Relaxed structures: Sn3Si3CGe5

One point defect at a time was put into Sn3Si3CGe5: Sn-on-Si antisite (site 1 of 3); Ge vacancy (site 2 of 5); Sn vacancy (next to 1 C). The perfect cell has 36 atoms. Its lattice was held, and the atoms relaxed.

Sn3Si3CGe5 (Cm), relaxed in r2SCAN+D3(BJ)-ATM:
{"group": "Cm", "cell": {"a": 13.172, "b": 3.984, "c": 11.26, "beta": 115.04}, "sites": [["C", "2a", 0.3425, 0.5, 0.5388], ["Ge", "2a", 0.0079, 0.5, 0.8603], ["Ge", "2a", 0.1554, 0, 0.6965], ["Ge", "2a", 0.1799, 0, 0.2184], ["Ge", "2a", 0.3262, 0.5, 0.0436], ["Ge", "2a", 0.4891, 0, 0.3894], ["Si", "2a", 0.1728, 0.5, 0.8274], ["Si", "2a", 0.3376, 0, 0.1707], ["Si", "2a", 0.4715, 0.5, 0.5048], ["Sn", "2a", 0.0033, 0, 0.9997], ["Sn", "2a", 0.1812, 0.5, 0.3622], ["Sn", "2a", 0.3326, 0, 0.6382]]}

A neutral Sn-on-Si antisite (site 1 of 3) in Sn3Si3CGe5 (Cm), 36-atom cell, relaxed in r2SCAN (doubtful: the result may have an error that comes from the set-up or the analysis):
36
Lattice="6.6062 -5.9914 0.0034 6.6062 5.9914 0.0034 -4.7993 0 10.2471" pbc="T T T"
Ge 10.731 0 0.448
Ge 4.099 -1.996 0.453
Ge 4.099 1.996 0.453
Si 3.655 -3.989 1.722
Si 3.655 3.989 1.722
Si 3.617 0 1.751
Ge 7.959 -1.97 2.231
Ge 1.311 0 2.232
Ge 7.959 1.97 2.231
Sn 0.705 -2.023 3.689
Sn 7.192 0 3.703
Sn 0.705 2.023 3.689
Ge 4.664 -3.839 3.901
Ge 4.664 3.839 3.901
Ge 4.547 0 3.99
Si 3.8 -1.977 5.182
Sn 10.489 0 5.158
Si 3.8 1.977 5.182
C 1.935 -2.01 5.526
C 1.935 2.01 5.526
C 8.335 0 5.566
Sn 7.881 -1.998 6.563
Sn 1.377 0 6.556
Sn 7.881 1.998 6.563
Ge 5.287 -2.011 7.16
Ge 5.287 2.011 7.16
Ge -1.18 0 7.281
Si -1.697 -2.003 8.513
Si 4.925 0 8.494
Si -1.697 2.003 8.513
Ge 2.571 -4.001 8.812
Ge 2.601 0 8.835
Ge 2.571 4.001 8.812
Sn 1.855 -2.002 10.246
Sn -4.75 0 10.238
Sn 1.855 2.002 10.246

A neutral Sn-on-Si antisite (site 1 of 3) in Sn3Si3CGe5 (Cm), 36-atom cell, relaxed in PBEsol (doubtful: the result may have an error that comes from the set-up or the analysis):
36
Lattice="6.5928 -5.9795 0.0109 6.5928 5.9795 0.0109 -4.778 0 10.2156" pbc="T T T"
Ge 4.088 -1.992 0.455
Ge 10.709 0 0.455
Ge 4.088 1.992 0.455
Si 3.658 -3.983 1.724
Si 3.658 3.983 1.724
Si 3.618 0 1.754
Ge 7.947 -1.962 2.237
Ge 1.311 0 2.233
Ge 7.947 1.962 2.237
Sn 0.707 -2.022 3.692
Sn 7.173 0 3.715
Sn 0.707 2.022 3.692
Ge 4.661 -3.827 3.901
Ge 4.661 3.827 3.901
Ge 4.536 0 3.994
Si 3.787 -1.974 5.178
Sn 10.464 0 5.155
Si 3.787 1.974 5.178
C 1.928 -2.008 5.522
C 1.928 2.008 5.522
C 8.319 0 5.566
Sn 7.872 -1.995 6.547
Sn 1.384 0 6.529
Sn 7.872 1.995 6.547
Ge 5.284 -2.006 7.138
Ge 5.284 2.006 7.138
Ge -1.166 0 7.251
Si -1.674 -2 8.484
Si 4.934 0 8.472
Si -1.674 2 8.484
Ge 2.58 -3.994 8.784
Ge 2.608 0 8.808
Ge 2.58 3.994 8.784
Sn 1.863 -1.999 10.224
Sn -4.726 0 10.208
Sn 1.863 1.999 10.224

A neutral Ge vacancy (site 2 of 5) in Sn3Si3CGe5 (Cm), 36-atom cell, relaxed in r2SCAN:
35
Lattice="6.6062 -5.9914 0.0034 6.6062 5.9914 0.0034 -4.7993 0 10.2471" pbc="T T T"
Sn 6.64 -2.012 0.035
Sn 0.087 0 0.005
Sn 6.64 2.012 0.035
Ge 10.732 0 0.439
Ge 4.071 -1.968 0.459
Ge 4.071 1.968 0.459
Si 10.196 -1.989 1.724
Si 10.196 1.989 1.724
Si 3.805 0 1.859
Ge 1.46 0 2.222
Ge 7.891 -1.839 2.294
Ge 7.891 1.839 2.294
Sn 0.705 -2.025 3.643
Sn 0.705 2.025 3.643
Ge 4.627 -4.017 3.926
Sn 6.85 0 3.89
Ge 4.627 4.017 3.926
Si 3.796 -2.159 5.234
Si 10.403 0 5.166
Si 3.796 2.159 5.234
C 1.974 -1.978 5.482
C 8.564 0 5.508
C 1.974 1.978 5.482
Sn 7.956 -1.943 6.541
Sn 1.367 0 6.528
Sn 7.956 1.943 6.541
Ge 5.321 -1.971 7.127
Ge -1.267 0 7.096
Ge 5.321 1.971 7.127
Si -1.675 -1.988 8.454
Si 4.888 0 8.492
Si -1.675 1.988 8.454
Ge 2.602 -3.982 8.819
Ge 2.551 0 8.838
Ge 2.602 3.982 8.819

A neutral Ge vacancy (site 2 of 5) in Sn3Si3CGe5 (Cm), 36-atom cell, relaxed in PBEsol:
35
Lattice="6.5928 -5.9795 0.0109 6.5928 5.9795 0.0109 -4.778 0 10.2156" pbc="T T T"
Sn 6.619 -1.996 0.065
Sn 6.619 1.996 0.065
Ge 10.715 0 0.435
Ge 4.043 -1.938 0.495
Ge 4.043 1.938 0.495
Si 10.192 -1.98 1.733
Si 10.192 1.98 1.733
Si 3.835 0 1.996
Ge 1.464 0 2.196
Ge 7.885 -1.772 2.315
Ge 7.885 1.772 2.315
Sn 0.693 -2.033 3.636
Sn 0.693 2.033 3.636
Ge 4.614 -3.996 3.933
Ge 4.614 3.996 3.933
Sn 6.756 0 3.992
Si 3.799 -2.059 5.149
Si 3.799 2.059 5.149
Si 10.38 0 5.164
C 1.965 -1.971 5.458
C 8.55 0 5.516
C 1.965 1.971 5.458
Sn 7.96 -1.968 6.514
Sn 1.364 0 6.488
Sn 7.96 1.968 6.514
Ge 5.319 -1.967 7.078
Ge -1.259 0 7.071
Ge 5.319 1.967 7.078
Si -1.64 -1.99 8.432
Si -1.64 1.99 8.432
Si 4.906 0 8.454
Ge 2.619 -3.952 8.791
Ge 2.558 0 8.8
Ge 2.619 3.952 8.791
Sn -4.681 0 10.2

A neutral Sn vacancy (next to 1 C) in Sn3Si3CGe5 (Cm), 36-atom cell, relaxed in r2SCAN (doubtful: the result may have an error that comes from the set-up or the analysis):
35
Lattice="6.6062 -5.9914 0.0034 6.6062 5.9914 0.0034 -4.7993 0 10.2471" pbc="T T T"
Sn 6.668 -1.963 0.102
Sn 6.668 1.963 0.102
Ge 4.053 -2.05 0.444
Ge 10.747 0 0.422
Ge 4.053 2.05 0.444
Si 3.621 0 1.666
Si 10.156 -1.922 1.765
Si 10.156 1.922 1.765
Ge 1.319 0 2.301
Ge 7.861 -1.4 2.399
Ge 7.861 1.4 2.399
Sn 7.281 -3.772 3.671
Sn 7.281 3.772 3.671
Ge 4.512 0 3.901
Ge 4.611 -3.993 3.964
Ge 4.611 3.993 3.964
Si 3.804 -2.002 5.126
Si 3.804 2.002 5.126
Si 10.499 0 5.209
C 1.943 -2.043 5.482
C 1.943 2.043 5.482
C 8.745 0 5.736
Sn 7.952 -1.921 6.499
Sn 1.362 0 6.459
Sn 7.952 1.921 6.499
Ge 5.317 -1.962 7.101
Ge 5.317 1.962 7.101
Ge -1.218 0 7.164
Si -1.682 -2.029 8.445
Si -1.682 2.029 8.445
Si 4.883 0 8.476
Ge 2.583 -3.951 8.842
Ge 2.517 0 8.797
Ge 2.583 3.951 8.842
Sn -4.694 0 10.233

A neutral Sn vacancy (next to 1 C) in Sn3Si3CGe5 (Cm), 36-atom cell, relaxed in PBEsol (doubtful: the result may have an error that comes from the set-up or the analysis):
35
Lattice="6.5928 -5.9795 0.0109 6.5928 5.9795 0.0109 -4.778 0 10.2156" pbc="T T T"
Sn 6.659 -1.964 0.162
Sn 6.659 1.964 0.162
Ge 10.692 0 0.436
Ge 4.03 -2.037 0.456
Ge 4.03 2.037 0.456
Si 3.63 0 1.709
Si 10.107 -1.925 1.778
Si 10.107 1.925 1.778
Ge 1.316 0 2.268
Ge 7.819 -1.366 2.485
Ge 7.819 1.366 2.485
Sn 7.269 -3.785 3.664
Sn 7.269 3.785 3.664
Ge 4.705 0 3.887
Ge 4.602 -3.976 3.955
Ge 4.602 3.976 3.955
Si 3.811 -1.964 5.091
Si 3.811 1.964 5.091
Si 10.481 0 5.19
C 1.952 -2.023 5.457
C 1.952 2.023 5.457
C 8.724 0 5.715
Sn 1.374 0 6.428
Sn 7.94 -1.93 6.461
Sn 7.94 1.93 6.461
Ge 5.307 -1.961 7.069
Ge -1.208 0 7.131
Ge 5.307 1.961 7.069
Si -1.661 -2.026 8.416
Si -1.661 2.026 8.416
Si 4.882 0 8.452
Ge 2.582 -3.931 8.806
Ge 2.511 0 8.79
Ge 2.582 3.931 8.806
Sn -4.698 0 10.194

A neutral Sn vacancy (next to 1 C) in Sn3Si3CGe5 (Cm), 36-atom cell, relaxed in r2SCAN+D3(BJ)-ATM (doubtful: the result may have an error that comes from the set-up or the analysis):
35
Lattice="6.5861 -5.9754 0.0078 6.5861 5.9754 0.0078 -4.7779 0 10.1956" pbc="T T T"
Sn 6.642 -1.96 0.113
Sn 6.642 1.96 0.113
Ge 10.706 0 0.426
Ge 4.034 -2.039 0.45
Ge 4.034 2.039 0.45
Si 3.612 0 1.681
Si 10.122 -1.919 1.765
Si 10.122 1.919 1.765
Ge 1.311 0 2.277
Ge 7.829 -1.402 2.408
Ge 7.829 1.402 2.408
Sn 7.258 -3.773 3.657
Sn 7.258 3.773 3.657
Ge 4.599 -3.98 3.949
Ge 4.578 0 3.887
Ge 4.599 3.98 3.949
Si 3.804 -1.985 5.098
Si 3.804 1.985 5.098
Si 10.473 0 5.188
C 1.944 -2.031 5.454
C 1.944 2.031 5.454
C 8.719 0 5.708
Sn 1.363 0 6.428
Sn 7.929 -1.92 6.466
Sn 7.929 1.92 6.466
Ge 5.304 -1.959 7.068
Ge -1.209 0 7.129
Ge 5.304 1.959 7.068
Si -1.67 -2.024 8.404
Si 4.873 0 8.437
Si -1.67 2.024 8.404
Ge 2.579 -3.938 8.797
Ge 2.512 0 8.761
Ge 2.579 3.938 8.797
Sn -4.683 0 10.176
